Relaxed structures: WMo7N8

The amount of P in WMo7N8 was varied, by putting it in place of one N atom (site 3 of 4) in cells of 32 and 16 atoms. In each cell the atoms and the lattice relaxed.

P substituting for N (site 3 of 4) in WMo7N8 (Pmm2), 6.25% P, relaxed in r2SCAN:
32
Lattice="5.7548 0 0 -2.8774 0.0009 -4.9835 0 11.5049 -0.002" pbc="T T T"
Mo 0 8.629 -4.972
Mo 2.877 8.628 -4.977
Mo 2.877 2.822 -4.868
Mo 2.877 5.826 -4.925
N -1.412 7.19 -4.171
N 1.412 7.19 -4.171
N -1.461 4.399 -4.143
N 1.461 4.399 -4.143
N 2.877 1.244 -3.309
N 0 1.337 -3.32
N 2.877 10.144 -3.307
N 0 10.155 -3.307
Mo 1.552 2.837 -2.562
Mo 4.203 2.837 -2.562
Mo 1.49 5.827 -2.523
Mo 4.264 5.827 -2.523
Mo -1.437 8.621 -2.503
Mo 1.437 8.621 -2.503
W 1.434 11.481 -2.483
W 4.32 11.481 -2.483
P 0 4.275 -1.662
N 2.877 4.395 -1.688
N 0 7.181 -1.66
N 2.877 7.2 -1.63
N 1.449 1.357 -0.838
N 4.306 1.357 -0.838
N 1.437 10.131 -0.845
N 4.318 10.131 -0.845
Mo 2.877 2.861 -0.001
Mo 2.877 5.751 -0.001
Mo 0 11.479 -0.008
Mo 2.877 11.488 -0.005

P substituting for N (site 3 of 4) in WMo7N8 (Pmm2), 6.25% P, relaxed in PBEsol:
32
Lattice="5.7245 0 0 -2.8622 0.0009 -4.9569 0 11.4214 -0.002" pbc="T T T"
Mo 0 8.572 -4.955
Mo 2.862 8.569 -4.956
Mo 2.862 2.791 -4.852
Mo 2.862 5.787 -4.893
N -1.451 4.354 -4.122
N 1.451 4.354 -4.122
N -1.404 7.15 -4.149
N 1.404 7.15 -4.149
N 2.862 1.244 -3.295
N 0 1.345 -3.305
N 0 10.065 -3.292
N 2.862 10.054 -3.291
Mo 1.533 2.805 -2.541
Mo 4.192 2.805 -2.541
Mo 1.487 5.787 -2.513
Mo 4.238 5.787 -2.513
Mo -1.431 8.561 -2.481
Mo 1.431 8.561 -2.481
W 1.426 11.397 -2.471
W 4.298 11.397 -2.471
P 0 4.258 -1.653
N 2.862 4.35 -1.676
N 0 7.138 -1.651
N 2.862 7.152 -1.621
N 1.442 1.363 -0.832
N 4.282 1.363 -0.832
N 1.429 10.048 -0.838
N 4.296 10.048 -0.838
Mo 2.862 2.839 -0.002
Mo 2.862 5.706 -0.001
Mo 0 11.394 -0.008
Mo 2.862 11.404 -0.004

P substituting for N (site 3 of 4) in WMo7N8 (Pmm2), 12.5% P, relaxed in r2SCAN:
16
Lattice="2.8832 0 0 0 -0.003 5.0572 0 -11.6191 0.0068" pbc="T T T"
Mo 0 -2.891 0.038
Mo 0 -8.801 0.108
Mo 0 -5.73 0.088
N 1.442 -4.307 0.818
N 1.442 -7.146 0.878
N 0 -10.383 1.701
N 0 -1.371 1.698
Mo 1.442 -8.827 2.372
Mo 1.442 -5.664 2.487
Mo 1.442 -2.902 2.482
W 1.442 -0.056 2.536
P 0 -7.281 3.393
N 0 -4.284 3.399
N 1.442 -10.271 4.208
N 1.442 -1.397 4.195
Mo 0 -0.043 5.047

P substituting for N (site 3 of 4) in WMo7N8 (Pmm2), 12.5% P, relaxed in PBEsol:
16
Lattice="2.8671 0 0 0 -0.0019 5.0185 0 -11.5578 0.0044" pbc="T T T"
Mo 0 -8.758 0.102
Mo 0 -5.694 0.087
N 1.434 -4.258 0.813
N 1.434 -7.126 0.865
N 0 -10.319 1.68
N 0 -1.383 1.678
Mo 1.434 -8.809 2.384
Mo 1.434 -5.625 2.459
Mo 1.434 -2.883 2.503
W 1.434 -0.059 2.513
P 0 -7.234 3.359
N 0 -4.273 3.374
N 1.434 -10.2 4.175
N 1.434 -1.387 4.164
Mo 0 -2.872 5.015
Mo 0 -0.041 5.007
